Relaxed structures: Al2O3

One point defect at a time was put into Al2O3: Al vacancy (6-fold site); Al vacancy (5-fold site). The perfect cell has 40 atoms. Its lattice was held, and the atoms relaxed.

Al2O3 (P63/mmc), relaxed in GAM (VASP):
{"group": "P6_3/mmc", "cell": {"a": 3.034, "c": 11.665}, "sites": [["Al", "2a", 0, 0, 0], ["Al", "2c", "1/3", "2/3", 0.25], ["O", "2b", 0, 0, 0.25], ["O", "4f", "1/3", "2/3", 0.0814]]}

Al2O3 (P63/mmc), relaxed in r2SCAN+D3(BJ) (our DFT code):
{"group": "P6_3/mmc", "cell": {"a": 3.0, "c": 11.489}, "sites": [["Al", "2a", 0, 0, 0], ["Al", "2c", "1/3", "2/3", 0.25], ["O", "2b", 0, 0, 0.25], ["O", "4f", "1/3", "2/3", 0.0818]]}

A neutral Al vacancy (6-fold site) in Al2O3 (P63/mmc), 40-atom cell, spin-polarized, relaxed in r2SCAN (our DFT code):
{"group": "P-3m1", "cell": {"a": 6.015, "c": 11.526}, "sites": [["Al", "1b", 0, 0, 0.5], ["Al", "2d", "1/3", "2/3", 0.7493], ["Al", "3e", 0, 0.5, 0], ["Al", "3f", 0, 0.5, 0.5], ["Al", "6i", 0.1671, 0.3341, 0.252], ["O", "2c", 0, 0, 0.2384], ["O", "2d", "1/3", "2/3", 0.5777], ["O", "2d", "1/3", "2/3", 0.9116], ["O", "6i", 0.0011, 0.5005, 0.744], ["O", "6i", 0.1638, 0.3276, 0.4178], ["O", "6i", 0.1894, 0.3787, 0.085]]}

A neutral Al vacancy (6-fold site) in Al2O3 (P63/mmc), 40-atom cell, spin-polarized, relaxed in PBEsol (our DFT code):
{"group": "P-3m1", "cell": {"a": 6.041, "c": 11.513}, "sites": [["Al", "1b", 0, 0, 0.5], ["Al", "2d", "1/3", "2/3", 0.7489], ["Al", "3e", 0, 0.5, 0], ["Al", "3f", 0, 0.5, 0.5], ["Al", "6i", 0.1671, 0.3343, 0.2496], ["O", "2c", 0, 0, 0.2385], ["O", "2d", "1/3", "2/3", 0.5779], ["O", "2d", "1/3", "2/3", 0.9112], ["O", "6i", 0.0011, 0.5005, 0.7436], ["O", "6i", 0.164, 0.328, 0.4177], ["O", "6i", 0.1889, 0.3777, 0.0846]]}

A neutral Al vacancy (6-fold site) in Al2O3 (P63/mmc), 40-atom cell, spin-polarized, relaxed in GAM (VASP):
{"group": "P-3m1", "cell": {"a": 6.068, "c": 11.665}, "sites": [["Al", "1b", 0, 0, 0.5], ["Al", "2d", "1/3", "2/3", 0.7497], ["Al", "3e", 0, 0.5, 0], ["Al", "3f", 0, 0.5, 0.5], ["Al", "6i", 0.167, 0.3341, 0.2524], ["O", "2c", 0, 0, 0.2397], ["O", "2d", "1/3", "2/3", 0.5768], ["O", "2d", "1/3", "2/3", 0.9113], ["O", "6i", 0.0012, 0.5006, 0.7438], ["O", "6i", 0.1637, 0.3274, 0.4182], ["O", "6i", 0.1898, 0.3796, 0.0849]]}

A neutral Al vacancy (6-fold site) in Al2O3 (P63/mmc), 40-atom cell, spin-polarized, relaxed in r2SCAN+D3(BJ) (our DFT code):
{"group": "P-3m1", "cell": {"a": 6.0, "c": 11.489}, "sites": [["Al", "1b", 0, 0, 0.5], ["Al", "2d", "1/3", "2/3", 0.7491], ["Al", "3e", 0, 0.5, 0], ["Al", "3f", 0, 0.5, 0.5], ["Al", "6i", 0.167, 0.334, 0.2519], ["O", "2c", 0, 0, 0.2383], ["O", "2d", "1/3", "2/3", 0.5778], ["O", "2d", "1/3", "2/3", 0.9116], ["O", "6i", 0.001, 0.5005, 0.744], ["O", "6i", 0.1638, 0.3276, 0.4178], ["O", "6i", 0.189, 0.378, 0.0849]]}

A neutral Al vacancy (5-fold site) in Al2O3 (P63/mmc), 40-atom cell, spin-polarized, relaxed in r2SCAN (our DFT code):
{"group": "P-6m2", "cell": {"a": 6.015, "c": 11.526}, "sites": [["Al", "1f", "2/3", "1/3", 0.5], ["Al", "2h", "1/3", "2/3", 0.2491], ["Al", "3j", 0.5001, 0.0002, 0], ["Al", "3k", 0.1668, 0.3335, 0.5], ["Al", "6n", 0.337, 0.1685, 0.2488], ["O", "1c", "1/3", "2/3", 0], ["O", "1d", "1/3", "2/3", 0.5], ["O", "2g", 0, 0, 0.181], ["O", "2i", "2/3", "1/3", 0.3324], ["O", "3j", 0.3278, 0.1639, 0], ["O", "3k", 0.3328, 0.1664, 0.5], ["O", "6n", 0.1685, 0.3371, 0.332], ["O", "6n", 0.5015, 0.003, 0.169]]}

A neutral Al vacancy (5-fold site) in Al2O3 (P63/mmc), 40-atom cell, spin-polarized, relaxed in PBEsol (our DFT code):
{"group": "P-6m2", "cell": {"a": 6.041, "c": 11.513}, "sites": [["Al", "1f", "2/3", "1/3", 0.5], ["Al", "2h", "1/3", "2/3", 0.2488], ["Al", "3j", 0.5005, 0.0011, 0], ["Al", "3k", 0.1666, 0.3333, 0.5], ["Al", "6n", 0.3364, 0.1682, 0.2484], ["O", "1c", "1/3", "2/3", 0], ["O", "1d", "1/3", "2/3", 0.5], ["O", "2g", 0, 0, 0.1808], ["O", "2i", "2/3", "1/3", 0.3324], ["O", "3j", 0.328, 0.164, 0], ["O", "3k", 0.3328, 0.1664, 0.5], ["O", "6n", 0.1687, 0.3373, 0.3321], ["O", "6n", 0.5012, 0.0025, 0.1693]]}

A neutral Al vacancy (5-fold site) in Al2O3 (P63/mmc), 40-atom cell, spin-polarized, relaxed in GAM (VASP):
{"group": "P-6m2", "cell": {"a": 6.068, "c": 11.665}, "sites": [["Al", "1f", "2/3", "1/3", 0.5], ["Al", "2h", "1/3", "2/3", 0.2501], ["Al", "3j", 0.0001, 0.5, 0], ["Al", "3k", 0.1667, 0.3333, 0.5], ["Al", "6n", 0.3378, 0.1689, 0.2487], ["O", "1c", "1/3", "2/3", 0], ["O", "1d", "1/3", "2/3", 0.5], ["O", "2g", 0, 0, 0.1831], ["O", "2i", "2/3", "1/3", 0.3323], ["O", "3j", 0.3346, 0.1673, 0], ["O", "3k", 0.3329, 0.1665, 0.5], ["O", "6n", 0.1688, 0.3375, 0.3324], ["O", "6n", 0.5011, 0.0021, 0.1705]]}

A neutral Al vacancy (5-fold site) in Al2O3 (P63/mmc), 40-atom cell, spin-polarized, relaxed in r2SCAN+D3(BJ) (our DFT code):
{"group": "P-6m2", "cell": {"a": 6.0, "c": 11.489}, "sites": [["Al", "1f", "2/3", "1/3", 0.5], ["Al", "2h", "1/3", "2/3", 0.2488], ["Al", "3j", 0.5002, 0.0003, 0], ["Al", "3k", 0.1667, 0.3335, 0.5], ["Al", "6n", 0.3368, 0.1684, 0.2487], ["O", "1c", "1/3", "2/3", 0], ["O", "1d", "1/3", "2/3", 0.5], ["O", "2g", 0, 0, 0.1803], ["O", "2i", "2/3", "1/3", 0.3324], ["O", "3j", 0.3266, 0.1633, 0], ["O", "3k", 0.3328, 0.1664, 0.5], ["O", "6n", 0.1684, 0.3369, 0.332], ["O", "6n", 0.5015, 0.003, 0.1688]]}
